Relaxed structures: Pb2SSe

In Pb2SSe, one Pb atom in 16 (next to 2 S and 4 Se) was replaced by In, Sn or Sb. All runs used one cell of 32 atoms, in which the atoms and the lattice relaxed.

Pb2SSe (P4mm), relaxed in rev-vdW-DF2 (VASP):
{"group": "P4mm", "cell": {"a": 4.293, "c": 6.072}, "sites": [["Pb", "1a", 0, 0, 0.2496], ["Pb", "1b", 0.5, 0.5, 0.7455], ["S", "1b", 0.5, 0.5, 0.2534], ["Se", "1a", 0, 0, 0.7515]]}

In substituting for Pb (next to 2 S and 4 Se) in Pb2SSe (P4mm), 1 in 16, relaxed in rev-vdW-DF2 (VASP):
{"group": "I4mm", "cell": {"a": 12.095, "c": 12.159}, "sites": [["In", "2a", 0, 0, 0.3627], ["Pb", "2a", 0, 0, 0.8686], ["Pb", "4b", 0, 0.5, 0.3702], ["Pb", "8c", 0.25, 0.25, 0.3715], ["Pb", "8d", 0, 0.2488, 0.6246], ["Pb", "8d", 0, 0.25, 0.1248], ["S", "2a", 0, 0, 0.1335], ["S", "2a", 0, 0, 0.6297], ["S", "4b", 0, 0.5, 0.1293], ["S", "8c", 0.25, 0.25, 0.6279], ["Se", "8d", 0, 0.2437, 0.3764], ["Se", "8d", 0, 0.2501, 0.8765]]}

Sn substituting for Pb (next to 2 S and 4 Se) in Pb2SSe (P4mm), 1 in 16, relaxed in rev-vdW-DF2 (VASP):
{"group": "I4mm", "cell": {"a": 12.125, "c": 12.155}, "sites": [["Pb", "2a", 0, 0, 0.8681], ["Pb", "4b", 0, 0.5, 0.3696], ["Pb", "8c", 0.2498, 0.2498, 0.3716], ["Pb", "8d", 0, 0.249, 0.6243], ["Pb", "8d", 0, 0.251, 0.1248], ["S", "2a", 0, 0, 0.1366], ["S", "2a", 0, 0, 0.632], ["S", "4b", 0, 0.5, 0.1288], ["S", "8c", 0.25, 0.25, 0.6276], ["Se", "8d", 0, 0.2473, 0.3761], ["Se", "8d", 0, 0.2501, 0.8764], ["Sn", "2a", 0, 0, 0.3636]]}

Sb substituting for Pb (next to 2 S and 4 Se) in Pb2SSe (P4mm), 1 in 16, relaxed in rev-vdW-DF2 (VASP):
{"group": "I4mm", "cell": {"a": 12.116, "c": 12.158}, "sites": [["Pb", "2a", 0, 0, 0.8653], ["Pb", "4b", 0, 0.5, 0.3701], ["Pb", "8c", 0.2496, 0.2496, 0.8715], ["Pb", "8d", 0, 0.2489, 0.6248], ["Pb", "8d", 0, 0.2537, 0.1245], ["S", "2a", 0, 0, 0.1479], ["S", "2a", 0, 0, 0.6298], ["S", "4b", 0, 0.5, 0.127], ["S", "8c", 0.2499, 0.2499, 0.6276], ["Sb", "2a", 0, 0, 0.3622], ["Se", "8d", 0, 0.243, 0.3756], ["Se", "8d", 0, 0.2502, 0.8762]]}
